Relaxed structures: SrCaSn2TeS3

In SrCaSn2TeS3, every Sn atom was replaced by Ge or Pb. Each began in the structure of SrCaSn2TeS3, and the atoms and the lattice relaxed within its symmetry.

SrCaSn2TeS3 (Pm), relaxed in r2SCAN+rVV10 (our DFT code):
{"group": "Pm", "cell": {"a": 7.452, "b": 4.188, "c": 7.575, "beta": 108.45}, "sites": [["Ca", "1b", 0.4927, 0.5, 0.0058], ["S", "1a", 0.2382, 0, 0.7682], ["S", "1a", 0.7094, 0, 0.2246], ["S", "1b", 0.2683, 0.5, 0.2299], ["Sn", "1a", 0.4975, 0, 0.4434], ["Sn", "1b", 0.0408, 0.5, 0.554], ["Sr", "1a", 0.0085, 0, 0.0378], ["Te", "1b", 0.7447, 0.5, 0.7363]]}

SrCaSn2TeS3 (Pm), relaxed in MS-B86bl (VASP):
{"group": "Pm", "cell": {"a": 7.594, "b": 4.249, "c": 7.675, "beta": 108.6}, "sites": [["Ca", "1b", 0.4916, 0.5, 0.0073], ["S", "1a", 0.2343, 0, 0.7665], ["S", "1a", 0.708, 0, 0.2209], ["S", "1b", 0.2686, 0.5, 0.2332], ["Sn", "1a", 0.5028, 0, 0.4417], ["Sn", "1b", 0.0397, 0.5, 0.5582], ["Sr", "1a", 0.0104, 0, 0.038], ["Te", "1b", 0.7445, 0.5, 0.7342]]}

SrCaSn2TeS3 (Pm), relaxed in rev-vdW-DF2 (CP2K):
{"group": "Pm", "cell": {"a": 7.437, "b": 4.26, "c": 7.556, "beta": 108.68}, "sites": [["Ca", "1b", 0.4929, 0.5, 0.0113], ["S", "1a", 0.2462, 0, 0.7645], ["S", "1a", 0.7195, 0, 0.2294], ["S", "1b", 0.2596, 0.5, 0.2323], ["Sn", "1a", 0.4964, 0, 0.4573], ["Sn", "1b", 0.0328, 0.5, 0.5339], ["Sr", "1a", 0.0117, 0, 0.0299], ["Te", "1b", 0.7408, 0.5, 0.7413]]}

SrCaGe2TeS3 (Pm), relaxed in PBEsol (our DFT code):
{"group": "Pm", "cell": {"a": 7.134, "b": 4.044, "c": 7.257, "beta": 108.86}, "sites": [["Ca", "1b", 0.0016, 0.5, 0.487], ["Ge", "1a", 0.4503, 0, 0.5074], ["Ge", "1b", 0.5432, 0.5, 0.0315], ["S", "1a", 0.2375, 0, 0.7123], ["S", "1a", 0.7413, 0, 0.2262], ["S", "1b", 0.2569, 0.5, 0.2793], ["Sr", "1a", 0.046, 0, 0.0132], ["Te", "1b", 0.7232, 0.5, 0.7431]]}

SrCaGe2TeS3 (Pm), relaxed in r2SCAN+rVV10 (our DFT code):
{"group": "Pm", "cell": {"a": 7.202, "b": 4.058, "c": 7.444, "beta": 108.87}, "sites": [["Ca", "1b", 0.9927, 0.5, 0.4835], ["Ge", "1a", 0.4392, 0, 0.5119], ["Ge", "1b", 0.5581, 0.5, 0.0312], ["S", "1a", 0.2262, 0, 0.7015], ["S", "1a", 0.7478, 0, 0.2196], ["S", "1b", 0.2518, 0.5, 0.2873], ["Sr", "1a", 0.0579, 0, 0.0147], ["Te", "1b", 0.7264, 0.5, 0.7503]]}

SrCaGe2TeS3 (Pm), relaxed in MS-B86bl (VASP):
{"group": "Pm", "cell": {"a": 7.369, "b": 4.132, "c": 7.582, "beta": 109.69}, "sites": [["Ca", "1b", 0.9939, 0.5, 0.4832], ["Ge", "1a", 0.4324, 0, 0.5174], ["Ge", "1b", 0.5693, 0.5, 0.0292], ["S", "1a", 0.2229, 0, 0.7032], ["S", "1a", 0.7522, 0, 0.2142], ["S", "1b", 0.2504, 0.5, 0.2893], ["Sr", "1a", 0.0564, 0, 0.0169], ["Te", "1b", 0.7226, 0.5, 0.7468]]}

SrCaGe2TeS3 (Pm), relaxed in rev-vdW-DF2 (CP2K):
{"group": "Pm", "cell": {"a": 7.261, "b": 4.111, "c": 7.314, "beta": 108.6}, "sites": [["Ca", "1b", 0.0054, 0.5, 0.4885], ["Ge", "1a", 0.4496, 0, 0.5061], ["Ge", "1b", 0.5455, 0.5, 0.0369], ["S", "1a", 0.2354, 0, 0.7124], ["S", "1a", 0.7466, 0, 0.2322], ["S", "1b", 0.2527, 0.5, 0.2723], ["Sr", "1a", 0.0411, 0, 0.0114], ["Te", "1b", 0.7237, 0.5, 0.7401]]}

SrCaPb2TeS3 (Pm), relaxed in r2SCAN (our DFT code):
{"group": "Pm", "cell": {"a": 7.458, "b": 4.303, "c": 7.558, "beta": 108.81}, "sites": [["Ca", "1b", 0.4938, 0.5, 0.0134], ["Pb", "1a", 0.4949, 0, 0.4654], ["Pb", "1b", 0.029, 0.5, 0.5246], ["S", "1a", 0.2489, 0, 0.7629], ["S", "1a", 0.726, 0, 0.2314], ["S", "1b", 0.2547, 0.5, 0.2331], ["Sr", "1a", 0.0122, 0, 0.0252], ["Te", "1b", 0.7404, 0.5, 0.744]]}

SrCaPb2TeS3 (Pm), relaxed in PBEsol (our DFT code):
{"group": "Pm", "cell": {"a": 7.347, "b": 4.258, "c": 7.427, "beta": 108.97}, "sites": [["Ca", "1b", 0.4934, 0.5, 0.0126], ["Pb", "1a", 0.4883, 0, 0.4756], ["Pb", "1b", 0.0168, 0.5, 0.5083], ["S", "1a", 0.2547, 0, 0.7611], ["S", "1a", 0.7352, 0, 0.2381], ["S", "1b", 0.2545, 0.5, 0.2352], ["Sr", "1a", 0.0159, 0, 0.0225], ["Te", "1b", 0.7412, 0.5, 0.7466]]}

SrCaPb2TeS3 (Pm), relaxed in r2SCAN+rVV10 (our DFT code):
{"group": "Pm", "cell": {"a": 7.401, "b": 4.286, "c": 7.497, "beta": 108.94}, "sites": [["Ca", "1b", 0.4934, 0.5, 0.0124], ["Pb", "1a", 0.4911, 0, 0.4713], ["Pb", "1b", 0.022, 0.5, 0.5149], ["S", "1a", 0.2525, 0, 0.7623], ["S", "1a", 0.7317, 0, 0.2363], ["S", "1b", 0.2546, 0.5, 0.2342], ["Sr", "1a", 0.0139, 0, 0.0235], ["Te", "1b", 0.7407, 0.5, 0.7451]]}

SrCaPb2TeS3 (Pm), relaxed in MS-B86bl (VASP):
{"group": "Pm", "cell": {"a": 7.541, "b": 4.332, "c": 7.618, "beta": 108.77}, "sites": [["Ca", "1b", 0.4938, 0.5, 0.0149], ["Pb", "1a", 0.4991, 0, 0.4636], ["Pb", "1b", 0.0318, 0.5, 0.5295], ["S", "1a", 0.2457, 0, 0.761], ["S", "1a", 0.7235, 0, 0.2293], ["S", "1b", 0.2543, 0.5, 0.2352], ["Sr", "1a", 0.0119, 0, 0.0262], ["Te", "1b", 0.7398, 0.5, 0.7403]]}

SrCaPb2TeS3 (Pm), relaxed in rev-vdW-DF2 (CP2K):
{"group": "Pm", "cell": {"a": 7.459, "b": 4.32, "c": 7.558, "beta": 108.92}, "sites": [["Ca", "1b", 0.4927, 0.5, 0.0125], ["Pb", "1a", 0.4898, 0, 0.4735], ["Pb", "1b", 0.0183, 0.5, 0.5112], ["S", "1a", 0.2559, 0, 0.7655], ["S", "1a", 0.7326, 0, 0.234], ["S", "1b", 0.2535, 0.5, 0.2317], ["Sr", "1a", 0.0159, 0, 0.0224], ["Te", "1b", 0.7413, 0.5, 0.7492]]}

SrCaPb2TeS3 (Pm), held on the lattice of SrCaSn2TeS3, relaxed in r2SCAN (our DFT code):
{"group": "Pm", "cell": {"a": 7.52, "b": 4.199, "c": 7.68, "beta": 108.29}, "sites": [["Ca", "1b", 0.4929, 0.5, 0.0119], ["Pb", "1a", 0.4972, 0, 0.4581], ["Pb", "1b", 0.0332, 0.5, 0.5344], ["S", "1a", 0.2477, 0, 0.7664], ["S", "1a", 0.7218, 0, 0.2274], ["S", "1b", 0.2561, 0.5, 0.2318], ["Sr", "1a", 0.0098, 0, 0.027], ["Te", "1b", 0.7411, 0.5, 0.743]]}

SrCaPb2TeS3 (Pm), held on the lattice of SrCaSn2TeS3, relaxed in PBEsol (our DFT code):
{"group": "Pm", "cell": {"a": 7.334, "b": 4.189, "c": 7.431, "beta": 108.75}, "sites": [["Ca", "1b", 0.4931, 0.5, 0.0115], ["Pb", "1a", 0.487, 0, 0.4762], ["Pb", "1b", 0.015, 0.5, 0.5069], ["S", "1a", 0.256, 0, 0.7619], ["S", "1a", 0.7361, 0, 0.2388], ["S", "1b", 0.255, 0.5, 0.2354], ["Sr", "1a", 0.0159, 0, 0.0223], ["Te", "1b", 0.7418, 0.5, 0.747]]}

SrCaPb2TeS3 (Pm), held on the lattice of SrCaSn2TeS3, relaxed in r2SCAN+rVV10 (our DFT code):
{"group": "Pm", "cell": {"a": 7.452, "b": 4.188, "c": 7.575, "beta": 108.45}, "sites": [["Ca", "1b", 0.4929, 0.5, 0.0112], ["Pb", "1a", 0.4929, 0, 0.4669], ["Pb", "1b", 0.0248, 0.5, 0.5208], ["S", "1a", 0.2514, 0, 0.7637], ["S", "1a", 0.7288, 0, 0.234], ["S", "1b", 0.2556, 0.5, 0.2338], ["Sr", "1a", 0.0122, 0, 0.0248], ["Te", "1b", 0.7414, 0.5, 0.7447]]}

SrCaPb2TeS3 (Pm), held on the lattice of SrCaSn2TeS3, relaxed in MS-B86bl (VASP):
{"group": "Pm", "cell": {"a": 7.592, "b": 4.25, "c": 7.673, "beta": 108.63}, "sites": [["Ca", "1b", 0.4926, 0.5, 0.0119], ["Pb", "1a", 0.5002, 0, 0.4592], ["Pb", "1b", 0.0318, 0.5, 0.534], ["S", "1a", 0.2451, 0, 0.7638], ["S", "1a", 0.7217, 0, 0.2274], ["S", "1b", 0.2564, 0.5, 0.2349], ["Sr", "1a", 0.0111, 0, 0.0281], ["Te", "1b", 0.7412, 0.5, 0.7407]]}

SrCaPb2TeS3 (Pm), held on the lattice of SrCaSn2TeS3, relaxed in rev-vdW-DF2 (CP2K):
{"group": "Pm", "cell": {"a": 7.437, "b": 4.261, "c": 7.556, "beta": 108.68}, "sites": [["Ca", "1b", 0.4925, 0.5, 0.0117], ["Pb", "1a", 0.4885, 0, 0.4744], ["Pb", "1b", 0.0165, 0.5, 0.5094], ["S", "1a", 0.2571, 0, 0.766], ["S", "1a", 0.7337, 0, 0.2349], ["S", "1b", 0.254, 0.5, 0.232], ["Sr", "1a", 0.016, 0, 0.0221], ["Te", "1b", 0.7417, 0.5, 0.7495]]}
